Relaxed structures: In5GaN2As4

Biaxial strain was applied to In5GaN2As4 in the (010) plane. Positive strain is tensile. Indices refer to the conventional cell of the ordered crystal (Cm). The atoms and the rest of the lattice relaxed, so that the only stress is the imposed one.

In5GaN2As4 (Cm), unstable to distortion according to a learned potential, relaxed in PBEsol (VASP):
{"group": "Cm", "cell": {"a": 20.824, "b": 3.927, "c": 7.011, "beta": 109.65}, "sites": [["As", "2a", 0.1762, 0, 0.5361], ["As", "2a", 0.3313, 0.5, 0.5111], ["As", "2a", 0.4947, 0.5, 0.9725], ["As", "2a", 0.4998, 0, 0.4948], ["Ga", "2a", 0.2153, 0, 0.9231], ["In", "2a", 0.0479, 0, 0.3565], ["In", "2a", 0.0642, 0.5, 0.883], ["In", "2a", 0.2028, 0.5, 0.326], ["In", "2a", 0.3537, 0.5, 0.9061], ["In", "2a", 0.3688, 0, 0.3392], ["N", "2a", 0.1779, 0.5, 0.994], ["N", "2a", 0.3174, 0, 0.0076]]}

In5GaN2As4 (Cm), unstable to distortion according to a learned potential, relaxed in GAM (VASP):
{"group": "Cm", "cell": {"a": 21.446, "b": 4.125, "c": 7.175, "beta": 109.53}, "sites": [["As", "2a", 0.1737, 0, 0.8216], ["As", "2a", 0.33, 0.5, 0.1604], ["As", "2a", 0.4987, 0, 0.4999], ["As", "2a", 0.4989, 0.5, 0.0104], ["Ga", "2a", 0.2176, 0, 0.5221], ["In", "2a", 0.0457, 0, 0.7198], ["In", "2a", 0.0626, 0.5, 0.2383], ["In", "2a", 0.2024, 0.5, 0.0769], ["In", "2a", 0.3572, 0.5, 0.816], ["In", "2a", 0.368, 0, 0.3965], ["N", "2a", 0.1758, 0.5, 0.3548], ["N", "2a", 0.3194, 0, 0.6334]]}

In5GaN2As4 (Cm), -1% biaxial strain in the (010) plane, relaxed in r2SCAN (VASP):
{"group": "Cm", "cell": {"a": 20.663, "b": 4.008, "c": 6.943, "beta": 109.5}, "sites": [["As", "2a", 0.0004, 0.5, 0.5058], ["As", "2a", 0.004, 0, 0.0232], ["As", "2a", 0.1686, 0, 0.492], ["As", "2a", 0.324, 0.5, 0.4672], ["Ga", "2a", 0.2842, 0.5, 0.0828], ["In", "2a", 0.1317, 0.5, 0.6584], ["In", "2a", 0.1449, 0, 0.095], ["In", "2a", 0.2978, 0, 0.6726], ["In", "2a", 0.437, 0, 0.116], ["In", "2a", 0.4533, 0.5, 0.6365], ["N", "2a", 0.1818, 0.5, 0.9936], ["N", "2a", 0.3224, 0, 0.007]]}

In5GaN2As4 (Cm), -1% biaxial strain in the (010) plane, relaxed in PBEsol (VASP):
{"group": "Cm", "cell": {"a": 20.614, "b": 3.968, "c": 6.94, "beta": 109.64}, "sites": [["As", "2a", 0.0008, 0.5, 0.4906], ["As", "2a", 0.1773, 0, 0.5365], ["As", "2a", 0.3325, 0.5, 0.5142], ["As", "2a", 0.4936, 0.5, 0.9667], ["Ga", "2a", 0.2146, 0, 0.9233], ["In", "2a", 0.0481, 0, 0.3536], ["In", "2a", 0.0634, 0.5, 0.8817], ["In", "2a", 0.2029, 0.5, 0.3272], ["In", "2a", 0.3531, 0.5, 0.91], ["In", "2a", 0.3691, 0, 0.3431], ["N", "2a", 0.1775, 0.5, 0.9935], ["N", "2a", 0.3172, 0, 0.0097]]}

In5GaN2As4 (Cm), -1% biaxial strain in the (010) plane, relaxed in GAM (VASP):
{"group": "Cm", "cell": {"a": 21.234, "b": 4.161, "c": 7.104, "beta": 109.54}, "sites": [["As", "2a", 0.1743, 0, 0.8228], ["As", "2a", 0.3305, 0.5, 0.161], ["As", "2a", 0.4986, 0.5, 0.0115], ["As", "2a", 0.499, 0, 0.502], ["Ga", "2a", 0.2178, 0, 0.523], ["In", "2a", 0.0454, 0, 0.7185], ["In", "2a", 0.0621, 0.5, 0.2372], ["In", "2a", 0.202, 0.5, 0.0755], ["In", "2a", 0.3575, 0.5, 0.8154], ["In", "2a", 0.3677, 0, 0.3946], ["N", "2a", 0.1756, 0.5, 0.355], ["N", "2a", 0.3197, 0, 0.6337]]}

In5GaN2As4 (Cm), -2% biaxial strain in the (010) plane, relaxed in r2SCAN (VASP):
{"group": "Cm", "cell": {"a": 20.454, "b": 4.05, "c": 6.873, "beta": 109.5}, "sites": [["As", "2a", 0.0003, 0.5, 0.4905], ["As", "2a", 0.1769, 0, 0.5326], ["As", "2a", 0.3324, 0.5, 0.5104], ["As", "2a", 0.4954, 0.5, 0.9722], ["Ga", "2a", 0.2154, 0, 0.9171], ["In", "2a", 0.0466, 0, 0.362], ["In", "2a", 0.0623, 0.5, 0.8831], ["In", "2a", 0.2021, 0.5, 0.3283], ["In", "2a", 0.3547, 0.5, 0.9086], ["In", "2a", 0.3683, 0, 0.345], ["N", "2a", 0.1774, 0.5, 0.9921], ["N", "2a", 0.3181, 0, 0.008]]}

In5GaN2As4 (Cm), -2% biaxial strain in the (010) plane, relaxed in PBEsol (VASP):
{"group": "Cm", "cell": {"a": 20.406, "b": 4.013, "c": 6.87, "beta": 109.64}, "sites": [["As", "2a", 0.0019, 0.5, 0.486], ["As", "2a", 0.1784, 0, 0.5365], ["As", "2a", 0.3338, 0.5, 0.5178], ["As", "2a", 0.4924, 0.5, 0.9602], ["Ga", "2a", 0.2139, 0, 0.9235], ["In", "2a", 0.0482, 0, 0.3503], ["In", "2a", 0.0626, 0.5, 0.8802], ["In", "2a", 0.2031, 0.5, 0.3284], ["In", "2a", 0.3521, 0.5, 0.9144], ["In", "2a", 0.3693, 0, 0.3476], ["N", "2a", 0.1773, 0.5, 0.9928], ["N", "2a", 0.3169, 0, 0.0123]]}

In5GaN2As4 (Cm), -2% biaxial strain in the (010) plane, relaxed in GAM (VASP):
{"group": "Cm", "cell": {"a": 21.02, "b": 4.2, "c": 7.032, "beta": 109.54}, "sites": [["As", "2a", 0.1748, 0, 0.8239], ["As", "2a", 0.3312, 0.5, 0.1609], ["As", "2a", 0.4982, 0.5, 0.0139], ["As", "2a", 0.4995, 0, 0.5056], ["Ga", "2a", 0.2177, 0, 0.5231], ["In", "2a", 0.0451, 0, 0.7184], ["In", "2a", 0.0615, 0.5, 0.2367], ["In", "2a", 0.2018, 0.5, 0.0743], ["In", "2a", 0.3576, 0.5, 0.8132], ["In", "2a", 0.3677, 0, 0.3922], ["N", "2a", 0.1754, 0.5, 0.3552], ["N", "2a", 0.3197, 0, 0.6328]]}

In5GaN2As4 (Cm), -3% biaxial strain in the (010) plane, relaxed in r2SCAN (VASP):
{"group": "Cm", "cell": {"a": 20.245, "b": 4.092, "c": 6.803, "beta": 109.5}, "sites": [["As", "2a", 0.0012, 0.5, 0.4863], ["As", "2a", 0.1779, 0, 0.5322], ["As", "2a", 0.3334, 0.5, 0.5134], ["As", "2a", 0.4946, 0.5, 0.9669], ["Ga", "2a", 0.2149, 0, 0.9174], ["In", "2a", 0.0466, 0, 0.3598], ["In", "2a", 0.0616, 0.5, 0.8821], ["In", "2a", 0.2021, 0.5, 0.3287], ["In", "2a", 0.3541, 0.5, 0.913], ["In", "2a", 0.3684, 0, 0.349], ["N", "2a", 0.1772, 0.5, 0.9909], ["N", "2a", 0.318, 0, 0.0102]]}

In5GaN2As4 (Cm), -3% biaxial strain in the (010) plane, relaxed in PBEsol (VASP):
{"group": "Cm", "cell": {"a": 20.197, "b": 4.054, "c": 6.8, "beta": 109.64}, "sites": [["As", "2a", 0.0029, 0.5, 0.481], ["As", "2a", 0.1796, 0, 0.5362], ["As", "2a", 0.3352, 0.5, 0.5225], ["As", "2a", 0.4911, 0.5, 0.9527], ["Ga", "2a", 0.2131, 0, 0.924], ["In", "2a", 0.0483, 0, 0.3462], ["In", "2a", 0.0619, 0.5, 0.8786], ["In", "2a", 0.2033, 0.5, 0.329], ["In", "2a", 0.3512, 0.5, 0.9203], ["In", "2a", 0.3695, 0, 0.3526], ["N", "2a", 0.1771, 0.5, 0.9916], ["N", "2a", 0.3166, 0, 0.0153]]}

In5GaN2As4 (Cm), -3% biaxial strain in the (010) plane, relaxed in GAM (VASP):
{"group": "Cm", "cell": {"a": 20.805, "b": 4.236, "c": 6.96, "beta": 109.54}, "sites": [["As", "2a", 0.1754, 0, 0.8256], ["As", "2a", 0.3319, 0.5, 0.1599], ["As", "2a", 0.4977, 0.5, 0.0169], ["As", "2a", 0.5, 0, 0.5095], ["Ga", "2a", 0.2175, 0, 0.523], ["In", "2a", 0.0448, 0, 0.7193], ["In", "2a", 0.061, 0.5, 0.2364], ["In", "2a", 0.2016, 0.5, 0.0737], ["In", "2a", 0.3574, 0.5, 0.8094], ["In", "2a", 0.3676, 0, 0.3888], ["N", "2a", 0.1753, 0.5, 0.3563], ["N", "2a", 0.3198, 0, 0.6311]]}

In5GaN2As4 (Cm), -3% biaxial strain in the (010) plane, other dimensions held, relaxed in r2SCAN (VASP):
{"group": "Cm", "cell": {"a": 20.245, "b": 3.967, "c": 6.803, "beta": 109.5}, "sites": [["As", "2a", 0.0068, 0, 0.037], ["As", "2a", 0.1672, 0, 0.4841], ["As", "2a", 0.3226, 0.5, 0.4629], ["As", "2a", 0.4989, 0, 0.5127], ["Ga", "2a", 0.2855, 0.5, 0.0787], ["In", "2a", 0.1308, 0.5, 0.652], ["In", "2a", 0.1465, 0, 0.0876], ["In", "2a", 0.2976, 0, 0.6706], ["In", "2a", 0.4372, 0, 0.1201], ["In", "2a", 0.4526, 0.5, 0.6474], ["N", "2a", 0.1823, 0.5, 0.9892], ["N", "2a", 0.3219, 0, 0.0078]]}

In5GaN2As4 (Cm), -3% biaxial strain in the (010) plane, other dimensions held, relaxed in PBEsol (VASP):
{"group": "Cm", "cell": {"a": 20.197, "b": 3.928, "c": 6.8, "beta": 109.64}, "sites": [["As", "2a", 0.0034, 0.5, 0.4805], ["As", "2a", 0.1789, 0, 0.5424], ["As", "2a", 0.3347, 0.5, 0.5251], ["As", "2a", 0.4893, 0.5, 0.9467], ["Ga", "2a", 0.2127, 0, 0.929], ["In", "2a", 0.0494, 0, 0.3369], ["In", "2a", 0.0627, 0.5, 0.8756], ["In", "2a", 0.2038, 0.5, 0.3312], ["In", "2a", 0.3507, 0.5, 0.9197], ["In", "2a", 0.3709, 0, 0.3521], ["N", "2a", 0.1775, 0.5, 0.9942], ["N", "2a", 0.316, 0, 0.0168]]}

In5GaN2As4 (Cm), -3% biaxial strain in the (010) plane, other dimensions held, relaxed in GAM (VASP):
{"group": "Cm", "cell": {"a": 20.805, "b": 4.125, "c": 6.96, "beta": 109.54}, "sites": [["As", "2a", 0.1753, 0, 0.8227], ["As", "2a", 0.3315, 0.5, 0.1572], ["As", "2a", 0.4969, 0.5, 0.0164], ["As", "2a", 0.4997, 0, 0.5073], ["Ga", "2a", 0.2168, 0, 0.5193], ["In", "2a", 0.0455, 0, 0.7241], ["In", "2a", 0.0618, 0.5, 0.2391], ["In", "2a", 0.2019, 0.5, 0.0744], ["In", "2a", 0.3567, 0.5, 0.8085], ["In", "2a", 0.3681, 0, 0.3908], ["N", "2a", 0.1762, 0.5, 0.3586], ["N", "2a", 0.3196, 0, 0.6314]]}
